Relaxed structures: Y2ScRh3

The outermost plane of Rh on both faces of a (010) film of Y2ScRh3 was replaced by Co, Ir or Pt. The film has 12 atoms in its cell. They relaxed, at the in-plane lattice that an earlier step gave it.

A (010) film of Y2ScRh3, about 14 Å thick ({110} on the underlying cubic axes), relaxed in PBEsol:
12
Lattice="3.3245 0 0 0 4.6974 0 0 0 24.6706" pbc="T T F"
Y 0 0 6.436
Rh 1.662 2.349 6.81
Rh 1.662 0 8.784
Sc 0 2.349 8.819
Y 0 0 11.119
Rh 1.662 2.349 11.105
Rh 1.662 0 13.566
Y 0 2.349 13.552
Sc 0 0 15.852
Rh 1.662 2.349 15.887
Rh 1.662 0 17.861
Y 0 2.349 18.235

A (010) film of Y2ScRh3, about 14 Å thick ({110} on the underlying cubic axes), with Co for the outermost Rh, relaxed in PBEsol:
12
Lattice="3.3245 0 0 0 4.6974 0 0 0 24.7994" pbc="T T F"
Y 0 0 6.574
Co 1.662 2.349 7.033
Rh 1.662 0 8.852
Sc 0 2.349 8.887
Y 0 0 11.182
Rh 1.662 2.349 11.182
Rh 1.662 0 13.618
Y 0 2.349 13.617
Sc 0 0 15.913
Rh 1.662 2.349 15.947
Co 1.662 0 17.766
Y 0 2.349 18.225

A (010) film of Y2ScRh3, about 14 Å thick ({110} on the underlying cubic axes), with Ir for the outermost Rh, relaxed in PBEsol:
12
Lattice="3.3245 0 0 0 4.6974 0 0 0 24.7994" pbc="T T F"
Y 0 0 6.48
Ir 1.662 2.349 6.861
Rh 1.662 0 8.866
Sc 0 2.349 8.873
Y 0 0 11.182
Rh 1.662 2.349 11.177
Rh 1.662 0 13.622
Y 0 2.349 13.617
Sc 0 0 15.927
Rh 1.662 2.349 15.934
Ir 1.662 0 17.938
Y 0 2.349 18.319

A (010) film of Y2ScRh3, about 14 Å thick ({110} on the underlying cubic axes), with Pt for the outermost Rh, relaxed in PBEsol:
12
Lattice="3.3245 0 0 0 4.6974 0 0 0 24.7994" pbc="T T F"
Y 0 0 6.449
Pt 1.662 2.349 6.795
Rh 1.662 0 8.817
Sc 0 2.349 8.899
Rh 1.662 2.349 11.145
Y 0 0 11.182
Y 0 2.349 13.617
Rh 1.662 0 13.654
Sc 0 0 15.9
Rh 1.662 2.349 15.982
Pt 1.662 0 18.004
Y 0 2.349 18.351
